TiV2MoO8 (P-1)

TiV2MoO8 was built from TiV3O8 (C2/m; itself made from VO2 by substitution) by replacing 33.3% of the V by Mo in an ordered pattern.

We optimised the atoms and lattice with plane-wave PBEsol, keeping the symmetry. We then ran r2SCAN+rVV10 on the result. For comparison we relaxed it with the machine-learned potential CHGNet 0.3.0.

Computing times, on virtual CPUs of a shared Intel Xeon (Granite Rapids) server
Method | k-points | One run
PBEsol | 6×6×7 | 93 s on 6 CPUs
r2SCAN+rVV10 | 6×6×7 | 1.9 min on 6 CPUs
HSE06 | 4×4×4 | 16 min on 4 CPUs
CHGNet 0.3.0 | n/a | under 1 s on 1 CPU
One run is the wall time to compute the 12-atom cell from scratch, at fixed geometry with those k-points, plus any analysis of its bands, orbitals and charges, which differs between methods.

The density of states is a broadened average over interpolated bands, and can be 20% or more from the value at the Fermi level itself. Bulk TiV2MoO8 was computed with parallel spins. At its relaxed geometry under PBEsol, the lower of two antiparallel starts ends about 20 meV per magnetic atom higher, and no other order was tried.

The crystal is triclinic (P-1). Its primitive cell in fractional coordinates:
a, b, c = 5.435, 5.435, 4.627 Å; α, β, γ = 90.72°, 90.67°, 63.43°
O 0.8504 0.8521 0.2998
O 0.6481 0.6482 0.7049
O 0.1527 0.6455 0.8005
O 0.8473 0.3545 0.1995
O 0.3519 0.3518 0.2951
O 0.1496 0.1479 0.7002
O 0.6455 0.1526 0.7972
O 0.3545 0.8474 0.2028
Ti 0 0 0
Mo 0 0.5 0.5
V 0.5 0.5 0
V 0.5 0 0.5

Property | Method and value
Formation energy (eV/atom) | PBEsol gives −2.456
Spin moment per atom (μB) | PBEsol gives 0.28, r2SCAN+rVV10 gives 0.33
Volume per atom (Å³) | PBEsol gives 10.19, CHGNet 0.3.0 gives 10.91
Bulk modulus (GPa) | CHGNet 0.3.0 gives 168
Density of states within 0.4 eV of E_F (states/eV per atom) | PBEsol gives 0.54, r2SCAN+rVV10 gives 0.38

It has no band gap in PBEsol, and the states at the Fermi level are mainly V d and Mo d.

At 0 K, CHGNet 0.3.0 finds it unstable, with imaginary vibration at the zone centre (down to 70i cm⁻¹).